Crystal record: Na2ZrBr6 (Fm-3m)

Na2ZrBr6 was derived from Rb2ZrBr6 (Fm-3m) by replacing Rb by Na.

Our DFT code relaxed the cell in r2SCAN, with our DFT code's soft PAW datasets, plane waves to 500 eV, Gaussian smearing of 0.02 eV. That geometry also served for the hybrid HSE06 (Quantum ESPRESSO). A copy was also relaxed with PBEsol (our DFT code).

Computing times, on virtual CPUs of a shared AMD EPYC server
Method | k-points | One run
r2SCAN (our DFT code) | 4×4×4 | 19 s on 1 CPU
PBEsol (our DFT code) | 4×4×4 | 14 s on 1 CPU
r2SCAN+D3(BJ) (our DFT code) | 4×4×4 | 11 s on 1 CPU
HSE06 (Quantum ESPRESSO) | 2×2×2 | not given
r2SCANh (our DFT code) | 2×2×2 | 34 s on 1 CPU
HSE06+BSE (VASP) | 4×4×4 | not given
One run is the wall time to compute the 9-atom cell from scratch, at fixed geometry with those k-points, plus any analysis of its bands, orbitals and charges, which differs between methods. The time of a method with +BSE in its name includes its semilocal bands and screening, but not the run whose gap it borrows.

A machine-learned potential finds that this structure, once disturbed, distorts and gains at least 92 meV per atom. The formation energy's elemental references include the Br2 molecule.

The crystal is cubic (Fm-3m). Its primitive cell in JSON:
{"lattice_angstrom": [[0.0, 5.2604, 5.2604], [5.2604, 0.0, 5.2604], [5.2604, 5.2604, 0.0]], "species": ["Br", "Br", "Br", "Br", "Br", "Br", "Na", "Na", "Zr"], "fractional": [[0.7508, 0.2492, 0.2492], [0.2492, 0.7508, 0.7508], [0.2492, 0.7508, 0.2492], [0.7508, 0.2492, 0.7508], [0.2492, 0.2492, 0.7508], [0.7508, 0.7508, 0.2492], [0.25, 0.25, 0.25], [0.75, 0.75, 0.75], [0.0, 0.0, 0.0]]}

Property | r2SCAN | HSE06 | PBEsol
Band gap (eV) | 2.97 | 3.62 | 2.48
Formation energy (eV/atom) | −1.717 | n/a | −1.532
Volume per atom (Å³) | 32.35 | n/a | 30.90
Long-wavelength refractive index | 1.84 | n/a | 1.98
Highest TO phonon at Γ (cm⁻¹) | 232 | n/a | 231

In r2SCAN the gap is direct; the valence edge is mainly Br p; the conduction edge is mainly Zr d. Excitons were added by the Bethe-Salpeter equation (HSE06+BSE, in VASP), on r2SCAN bands moved rigidly to the gap of HSE06. In tests, such excitons' binding energies lay 10 to 90% above those of published calculations. The ions are held still. In a polar crystal their screening weakens the real binding, at times severalfold if it is well under 1 eV. HSE06's gap is often 1 to 3 eV too narrow in a wide-gap crystal, and about 1 eV in a thin film, which puts the excitons too low by as much, and an index up to 15% too high. In HSE06+BSE, the lowest direct exciton's binding energy is 1.34 eV and the lowest bright exciton's energy is 2.70 eV. The binding energy counts from the smallest direct gap, and that exciton is dark or weak.

At 0 K, r2SCAN finds it unstable, with imaginary vibration at the zone centre (down to 76i cm⁻¹).